Computed properties of Sc2IrCrO8 (Cmmm)

The starting structure is a calculated one from the Alexandria database (agm004902028).

We optimised the atoms and lattice with plane-wave r2SCAN in our DFT code, keeping the symmetry. We then ran PBEsol+SOC (VASP) on the result. For comparison we relaxed it with PBEsol (our DFT code) and the machine-learned potential MACE-MPA-0.

Computing times, on virtual CPUs of a shared AMD EPYC server
Method | k-points | One run
r2SCAN (our DFT code) | 7×7×5 | 79 s on 2 CPUs
r2SCAN (VASP) | 7×7×5 | not given
PBEsol (our DFT code) | 7×7×5 | 59 s on 1 CPU
PBEsol+SOC (VASP) | 7×7×5 | not given
rSCAN (VASP) | 7×7×5 | not given
HSE06 (VASP) | 4×4×3 | not given
MACE-MPA-0 | n/a | under 1 s on 1 CPU
One run is the wall time to compute the 12-atom cell from scratch, at fixed geometry with those k-points, plus any analysis of its bands, orbitals and charges, which differs between methods.

r2SCAN tends to overstate a metal's moments. r2SCAN often misses the gap of magnetic compounds like this one. The density of states is a broadened average over interpolated bands, and can be 20% or more from the value at the Fermi level itself. Bulk Sc2IrCrO8 was computed with parallel spins. At its relaxed geometry under PBEsol, the lower of two antiparallel starts ends within 15 meV per magnetic atom, so the true order is left open.

Formation energy (eV/atom): r2SCAN gives −2.318, PBEsol gives −2.170
Bulk modulus (GPa): PBEsol gives 204, MACE-MPA-0 gives 162
Density of states within 0.4 eV of E_F (states/eV per atom): r2SCAN gives 0.29, PBEsol gives 0.45, PBEsol+SOC gives 0.46
Shear modulus (GPa): PBEsol gives 85, MACE-MPA-0 gives 60

At 0 K, PBEsol finds no imaginary vibration at the zone centre.

The crystal is orthorhombic (Cmmm). Its primitive cell in extended XYZ format, in Å:
12
Lattice="3.2323 -3.3292 0 3.2323 3.3292 0 0 0 6.1696" pbc="T T T"
O 1.406 0 0
O 5.059 0 0
O 1.352 0 3.085
O 5.113 0 3.085
O 3.232 -1.206 1.506
O 3.232 1.206 4.663
O 3.232 1.206 1.506
O 3.232 -1.206 4.663
Sc 0 0 1.511
Sc 0 0 4.659
Cr 3.232 0 0
Ir 3.232 0 3.085